Relaxed structures: In5Se6

In In5Se6, one In atom in 15 (site 2 of 3) was replaced by Ga or Cd. All runs used one cell of 33 atoms, in which the atoms and the lattice relaxed.

In5Se6 (C2/m), relaxed in r2SCAN:
{"group": "C2/m", "cell": {"a": 6.992, "b": 12.073, "c": 7.13, "beta": 109.85}, "sites": [["In", "2a", 0, 0, 0], ["In", "4g", 0, 0.3284, 0], ["In", "4h", 0, 0.1649, 0.5], ["Se", "4i", 0.2459, 0.5, 0.2321], ["Se", "8j", 0.2467, 0.1672, 0.239]]}

In5Se6 (C2/m), relaxed in PBEsol:
{"group": "C2/m", "cell": {"a": 6.938, "b": 11.996, "c": 7.031, "beta": 110.0}, "sites": [["In", "2a", 0, 0, 0], ["In", "4g", 0, 0.3274, 0], ["In", "4h", 0, 0.1642, 0.5], ["Se", "4i", 0.2461, 0.5, 0.2364], ["Se", "8j", 0.249, 0.1667, 0.2436]]}

In5Se6 (C2/m), relaxed in r2SCAN+D3(BJ)-ATM:
{"group": "C2/m", "cell": {"a": 6.958, "b": 12.02, "c": 7.07, "beta": 109.91}, "sites": [["In", "2a", 0, 0, 0], ["In", "4g", 0, 0.3284, 0], ["In", "4h", 0, 0.1648, 0.5], ["Se", "4i", 0.2456, 0.5, 0.2352], ["Se", "8j", 0.248, 0.1667, 0.2414]]}

In5Se6 (C2/m), relaxed in HSE06:
{"group": "C2/m", "cell": {"a": 6.973, "b": 12.041, "c": 7.205, "beta": 109.64}, "sites": [["In", "2a", 0, 0, 0], ["In", "4g", 0, 0.3278, 0], ["In", "4h", 0, 0.1648, 0.5], ["Se", "4i", 0.244, 0.5, 0.225], ["Se", "8j", 0.2453, 0.1672, 0.2334]]}

Ga substituting for In (site 2 of 3) in In5Se6 (C2/m), 1 in 15, relaxed in r2SCAN:
33
Lattice="-1.0915 -6.02 -6.6628 -1.0915 6.02 -6.6628 9.3425 0 -6.6923" pbc="T T T"
In 5.966 -1.994 -16.682
In 5.966 1.981 -16.682
Se 3.62 2.017 -14.957
Se 7.111 4.006 -14.954
Se 7.114 -4.018 -14.949
Se 3.577 -2.019 -14.938
Se 0.169 -0.025 -14.878
Se 7.099 0.002 -14.906
In 4.76 -3.945 -13.361
In 8.247 -2.067 -13.352
In 4.745 -0.015 -13.359
In -2.155 -0.015 -13.312
In 4.777 3.953 -13.348
Se 2.42 -0.025 -11.793
Se 5.91 2.002 -11.751
Se 5.912 -2.014 -11.747
In 3.561 -1.984 -10.026
In 3.559 1.957 -10.028
In 0.121 4.036 -9.983
Se 1.241 -2.006 -8.27
Se 4.707 -0.003 -8.25
Se 1.289 2.093 -8.214
In 2.386 -3.964 -6.673
In 2.386 0.012 -6.673
Ga 2.386 3.938 -6.673
In -1.079 2.075 -6.647
Se 0.062 -4.003 -5.051
Se 3.532 -2.006 -5.075
Se 0.066 -0.003 -5.095
Se 7.017 0.002 -5.131
Se 3.484 2.093 -5.132
Se 0.105 4.001 -5.07
In 1.213 1.957 -3.317

Ga substituting for In (site 2 of 3) in In5Se6 (C2/m), 1 in 15, relaxed in PBEsol:
33
Lattice="-1.079 -5.9816 -6.5787 -1.079 5.9816 -6.5787 9.2691 0 -6.6134" pbc="T T T"
In 5.926 -1.971 -16.476
In 5.926 1.957 -16.476
Se 7.057 -4.002 -14.791
Se 3.59 1.995 -14.801
Se 7.053 3.989 -14.801
Se 0.194 -0.035 -14.707
Se 7.057 0.002 -14.744
In 4.727 -3.905 -13.192
In 8.187 -2.07 -13.187
In 4.713 -0.016 -13.194
In 4.744 3.911 -13.185
In -2.131 -0.016 -13.144
Se 5.878 -1.993 -11.572
Se 2.389 -0.035 -11.631
Se 5.874 1.98 -11.582
In 3.54 -1.962 -9.899
In 3.535 1.935 -9.903
Se 1.229 -1.986 -8.195
Se 4.685 -0.007 -8.172
Se 4.619 3.984 -8.194
Se 1.281 2.082 -8.129
In 2.37 -3.921 -6.59
In 2.37 0.012 -6.59
In -1.065 2.077 -6.567
Ga 2.37 3.916 -6.59
Se 3.46 2.082 -5.051
Se 0.071 -3.987 -4.958
Se 3.511 -1.986 -4.986
Se 0.056 -0.007 -5.008
Se 6.953 0.002 -5.05
Se 0.122 3.984 -4.987
In 1.201 -1.962 -3.281
In 1.206 1.935 -3.277

Ga substituting for In (site 2 of 3) in In5Se6 (C2/m), 1 in 15, relaxed in r2SCAN+D3(BJ)-ATM:
33
Lattice="-1.0874 -5.9946 -6.6086 -1.0874 5.9946 -6.6086 9.2958 0 -6.6361" pbc="T T T"
In 5.934 -1.982 -16.544
In 5.934 1.97 -16.544
Se 3.596 2.002 -14.852
Se 7.074 -4.007 -14.839
Se 3.554 -2.005 -14.83
Se 0.174 -0.027 -14.775
Se 7.069 0.004 -14.801
Se 7.071 3.997 -14.849
In 4.734 -3.926 -13.248
In 8.206 -2.059 -13.24
In -2.146 -0.015 -13.205
In 4.719 -0.015 -13.248
In 4.75 3.936 -13.24
Se 2.398 -0.027 -11.677
Se 5.885 -1.998 -11.631
Se 5.882 1.988 -11.641
In 3.543 -1.972 -9.942
In 3.54 1.947 -9.944
Se 1.232 -1.992 -8.218
Se 4.692 -0.006 -8.201
Se 1.276 2.076 -8.162
In 2.374 -3.947 -6.618
In 2.374 0.013 -6.618
In -1.074 2.069 -6.596
Ga 2.374 3.923 -6.618
Se 6.974 0.004 -5.071
Se 3.472 2.076 -5.073
Se 0.064 -3.992 -4.992
Se 3.515 -1.992 -5.017
Se 0.055 -0.006 -5.035
Se 0.106 3.99 -5.015
In 1.204 -1.972 -3.294
In 1.207 1.947 -3.291

Ga substituting for In (site 2 of 3) in In5Se6 (C2/m), 1 in 15, relaxed in HSE06:
33
Lattice="-1.0808 -5.9996 -6.7599 -1.0808 5.9996 -6.7599 9.3205 0 -6.8013" pbc="T T T"
In 5.966 -1.983 -16.934
In 5.966 1.97 -16.934
Se 7.104 -4.008 -15.127
Se 3.553 -2.011 -15.108
Se 7.095 0.009 -15.075
Se 3.616 2.008 -15.147
Se 7.104 3.997 -15.145
Se 0.196 -0.059 -15.025
In 4.76 -3.921 -13.562
In 8.236 -2.069 -13.552
In 4.749 -0.015 -13.563
In 4.776 3.931 -13.557
In -2.138 -0.015 -13.504
Se 5.908 -2.002 -11.963
Se 2.415 -0.059 -12.042
Se 5.909 1.992 -11.982
In 3.559 -1.972 -10.177
In 3.565 1.95 -10.182
Se 1.244 -1.996 -8.355
Se 4.697 -0.009 -8.325
Se 1.294 2.105 -8.284
In 2.386 -3.94 -6.774
In 2.386 0.009 -6.774
Ga 2.386 3.928 -6.774
In -1.068 2.079 -6.746
Se 6.998 0.009 -5.273
Se 3.479 2.105 -5.263
Se 0.076 -3.991 -5.16
Se 3.529 -1.996 -5.192
Se 0.075 -0.009 -5.223
Se 0.139 3.989 -5.199
In 1.214 -1.972 -3.37
In 1.207 1.95 -3.366

Cd substituting for In (site 2 of 3) in In5Se6 (C2/m), 1 in 15, relaxed in r2SCAN:
33
Lattice="-1.0968 -6.0353 -6.6326 -1.0968 6.0353 -6.6326 9.3962 0 -6.6638" pbc="T T T"
In 6.002 -1.994 -16.607
In 6.002 1.999 -16.607
Se 7.153 -4.005 -14.91
Se 3.692 -2.022 -14.919
Se 7.123 -0.008 -14.865
Se 3.657 2.025 -14.874
Se 7.15 4.019 -14.888
Se 0.126 0.006 -14.822
In 4.782 -3.958 -13.295
In -2.177 -0.012 -13.254
In 4.785 -0.012 -13.297
In 4.803 3.969 -13.274
Se 5.952 -2.016 -11.694
Se 2.482 0.006 -11.73
Se 5.949 2.031 -11.672
In 3.591 -1.993 -9.982
In 3.572 1.984 -9.964
Se 1.244 2.007 -8.26
Se 1.252 -2.021 -8.243
Se 4.739 0.004 -8.219
In 2.401 -3.97 -6.643
In -1.098 -2.066 -6.644
In 2.401 0.027 -6.643
In -1.077 2.077 -6.623
Cd 2.401 3.945 -6.643
Se 0.063 0.005 -5.066
Se 7.075 -0.008 -5.085
Se 0.048 -4.011 -5.045
Se 3.55 -2.021 -5.043
Se 3.557 2.007 -5.026
Se 0.013 4.013 -5
In 1.211 -1.993 -3.304
In 1.23 1.984 -3.322

Cd substituting for In (site 2 of 3) in In5Se6 (C2/m), 1 in 15, relaxed in PBEsol:
33
Lattice="-1.0851 -5.9929 -6.5566 -1.0851 5.9929 -6.5566 9.3146 0 -6.5905" pbc="T T T"
In 5.954 -1.967 -16.42
In 5.954 1.973 -16.42
Se 7.089 -3.992 -14.759
Se 3.639 -2 -14.762
Se 7.085 4.001 -14.75
Se 0.146 -0.005 -14.663
Se 7.076 0 -14.71
Se 3.62 2.002 -14.738
In 4.747 -3.913 -13.145
In -2.154 -0.01 -13.102
In 4.747 -0.01 -13.147
In 4.763 3.925 -13.129
Se 2.447 -0.005 -11.585
Se 5.908 -1.992 -11.533
Se 5.903 2.001 -11.523
In 3.563 -1.966 -9.868
In 3.543 1.957 -9.854
Se 1.237 -1.994 -8.176
Se 1.229 1.993 -8.185
Se 4.707 0.002 -8.148
In 2.381 -3.922 -6.568
In -1.086 -2.068 -6.564
In 2.381 0.024 -6.568
Cd 2.381 3.895 -6.568
In -1.069 2.079 -6.547
Se 0.058 -3.991 -4.954
Se 3.526 -1.994 -4.96
Se 0.056 0.002 -4.988
Se 7.002 0 -5.016
Se 3.534 1.993 -4.951
Se 0.039 3.993 -4.931
In 1.2 -1.966 -3.267
In 1.22 1.957 -3.282

Cd substituting for In (site 2 of 3) in In5Se6 (C2/m), 1 in 15, relaxed in r2SCAN+D3(BJ)-ATM:
33
Lattice="-1.0924 -6.0086 -6.5871 -1.0924 6.0086 -6.5871 9.3464 0 -6.616" pbc="T T T"
In 5.968 -1.979 -16.492
In 5.968 1.987 -16.492
Se 7.111 -3.995 -14.814
Se 3.66 -2.007 -14.821
Se 7.092 -0.005 -14.774
Se 3.63 2.007 -14.789
Se 7.105 4.01 -14.801
Se 0.132 0.002 -14.733
In 4.758 -3.938 -13.201
In -2.169 -0.011 -13.165
In 4.758 -0.011 -13.203
In 4.774 3.949 -13.186
Se 5.924 -1.999 -11.596
Se 2.457 0.002 -11.634
Se 5.918 2.014 -11.582
In 3.571 -1.98 -9.911
In 3.551 1.974 -9.894
Se 1.24 -2.005 -8.199
Se 4.72 0.004 -8.178
Se 1.23 1.991 -8.217
In 2.387 -3.951 -6.597
In -1.092 -2.06 -6.594
In 2.387 0.027 -6.597
In -1.076 2.071 -6.58
Cd 2.387 3.922 -6.597
Se 0.052 -4.001 -4.992
Se 3.534 -2.005 -4.994
Se 0.054 0.004 -5.016
Se 7.029 -0.005 -5.035
Se 3.545 1.991 -4.977
Se 0.022 4.002 -4.959
In 1.203 -1.98 -3.282
In 1.224 1.974 -3.299

Cd substituting for In (site 2 of 3) in In5Se6 (C2/m), 1 in 15, relaxed in HSE06:
33
Lattice="-1.0941 -6.0268 -6.6724 -1.0941 6.0268 -6.6724 9.3828 0 -6.7053" pbc="T T T"
In 5.995 -1.984 -16.708
In 5.995 2.001 -16.708
Se 7.138 -3.993 -14.99
Se 3.711 -2.02 -15.009
Se 0.117 0.013 -14.873
Se 7.108 -0.02 -14.928
Se 3.653 2.019 -14.929
Se 7.136 4.017 -14.943
In 4.777 -3.941 -13.382
In 4.781 -0.015 -13.385
In -2.173 -0.015 -13.327
In 4.797 3.952 -13.346
Se 5.949 -2.01 -11.801
Se 2.491 0.013 -11.839
Se 5.946 2.034 -11.755
In 3.592 -1.988 -10.042
In 3.56 1.973 -10.029
Se 1.249 -2.018 -8.267
Se 1.244 1.998 -8.288
Se 4.731 0.009 -8.229
In 2.398 -3.954 -6.683
In -1.094 -2.074 -6.693
In 2.398 0.03 -6.683
In -1.075 2.086 -6.657
Cd 2.398 3.931 -6.683
Se 0.049 -4.007 -5.11
Se 3.547 -2.018 -5.1
Se 0.065 0.009 -5.138
Se 7.071 -0.02 -5.144
Se 3.553 1.998 -5.079
Se -0.009 4.007 -5.03
In 1.205 -1.988 -3.325
In 1.237 1.973 -3.338
